Relaxed structures: MgAg

In MgAg, every Mg atom was replaced by Li or Sc. Each began in the structure of MgAg, and the atoms and the lattice relaxed within its symmetry.

MgAg (Pm-3m), relaxed in PBE+D2 (Quantum ESPRESSO):
{"group": "Pm-3m", "cell": {"a": 3.355}, "sites": [["Ag", "1a", 0, 0, 0], ["Mg", "1b", 0.5, 0.5, 0.5]]}

ScAg (Pm-3m), relaxed in PBE+D2 (Quantum ESPRESSO):
{"group": "Pm-3m", "cell": {"a": 3.437}, "sites": [["Ag", "1a", 0, 0, 0], ["Sc", "1b", 0.5, 0.5, 0.5]]}

LiAg (Pm-3m), held on the lattice of MgAg, relaxed in PBEsol (VASP):
{"group": "Pm-3m", "cell": {"a": 3.282}, "sites": [["Ag", "1a", 0, 0, 0], ["Li", "1b", 0.5, 0.5, 0.5]]}

LiAg (Pm-3m), held on the lattice of MgAg, relaxed in AM05 (SIESTA):
{"group": "Pm-3m", "cell": {"a": 3.295}, "sites": [["Ag", "1a", 0, 0, 0], ["Li", "1b", 0.5, 0.5, 0.5]]}
